TiSi2TaC4 (P3m1)

The starting structure is that of SiC (P6_3mc), with 1/4 of the Si replaced by Ta and 1/4 of the Si replaced by Ti in one ordered arrangement.

PBE: plane-wave DFT (VASP), gave the structure
PET-OMat-S: machine-learned potential, relaxed for itself

Computing times, on virtual CPUs of a shared server
Method | k-points | One run
PBE (VASP) | 13×13×3 | not given
r2SCAN (Quantum ESPRESSO) | 13×13×3 | 9.3 min on 6 CPUs
PET-OMat-S | n/a | under 1 s on 1 CPU
One run is the wall time to compute the 8-atom cell from scratch, at fixed geometry with those k-points, plus any analysis of its bands, orbitals and charges, which differs between methods.

The density of states is a broadened average over interpolated bands, and can be 20% or more from the value at the Fermi level itself. The formation energy's elemental references include diamond-cubic C.

The crystal is trigonal (P3m1). Its primitive cell in fractional coordinates:
a, b, c = 3.227, 3.227, 10.807 Å; α, β, γ = 90°, 90°, 120°
C 0 0 0.7301
C 0.6667 0.3333 0.2697
C 0.3333 0.6667 0.4985
C 0.3333 0.6667 0.0051
Si 0.6667 0.3333 0.4423
Si 0.3333 0.6667 0.6763
Ti 0.3333 0.6667 0.1999
Ta 0 0 0.9301

Formation energy (eV/atom): PBE gives −0.092, PET-OMat-S gives −0.090
Bulk modulus (GPa): PET-OMat-S gives 184
Density of states within 0.4 eV of E_F (states/eV per atom): PBE gives 0.23

At 0 K, PET-OMat-S finds no imaginary vibration in a supercell of 32 atoms.